LiHg2InS4 (Pmn21)

LiHg2InS4 was built from CuHg2InS4 (Pmn21) by replacing Cu by Li.

We optimised the atoms and lattice with plane-wave r2SCAN in our DFT code, keeping the symmetry. We then ran the hybrid HSE06 (VASP) and the hybrid r2SCANh+SOC (our DFT code) on the result. For comparison we relaxed it with PBEsol (our DFT code).

Computing times, on virtual CPUs of a shared AMD EPYC server
Method | k-points | One run
r2SCAN (our DFT code) | 3×4×4 | 1.8 min on 1 CPU
r2SCAN (VASP) | 3×4×4 | not given
PBEsol (our DFT code) | 3×4×4 | 55 s on 1 CPU
r2SCAN+SOC (our DFT code) | 3×4×4 | 2.2 min on 2 CPUs
HSE06 (VASP) | 2×2×2 | not given
r2SCANh+SOC (our DFT code) | 2×2×2 | 4.4 min on 6 CPUs
One run is the wall time to compute the 16-atom cell from scratch, at fixed geometry with those k-points, plus any analysis of its bands, orbitals and charges, which differs between methods.

The formation energy's elemental references include the S8 molecule. r2SCANh is a global hybrid on r2SCAN.

data_LiHg2InS4
_symmetry_space_group_name_H-M 'Pmn21'
_symmetry_Int_Tables_number 31
_cell_length_a 8.239
_cell_length_b 7.072
_cell_length_c 6.698
_cell_angle_alpha 90
_cell_angle_beta 90
_cell_angle_gamma 90
loop_
_atom_site_label
_atom_site_fract_x
_atom_site_fract_y
_atom_site_fract_z
S1 0 0.8452 0.3642
S2 0 0.1559 0.872
S3 0.2526 0.3262 0.3886
Li1 0 0.8346 0.0001
In1 0 0.1702 0.5025
Hg1 0.2517 0.3278 0.0052

Li has 4 S at 2.43 to 2.45 Å; In has 4 S at 2.48 Å; Hg has 4 S at 2.56 to 2.57 Å.

At 0 K, PBEsol finds no imaginary vibration at the zone centre.

Property | Method and value
Band gap (eV) | r2SCAN gives 1.27, HSE06 gives 1.88, PBEsol gives 0.88, r2SCANh+SOC gives 1.82
Formation energy (eV/atom) | r2SCAN gives −0.688, PBEsol gives −0.576
Volume per atom (Å³) | r2SCAN gives 24.39, PBEsol gives 23.84
Harmonic-mean electron mass (m_e) | r2SCAN gives 0.169
Harmonic-mean hole mass (m_e) | r2SCAN gives 0.47
Highest TO phonon at Γ (cm⁻¹) | PBEsol gives 367

In r2SCAN the gap is direct; the valence edge is mainly S p.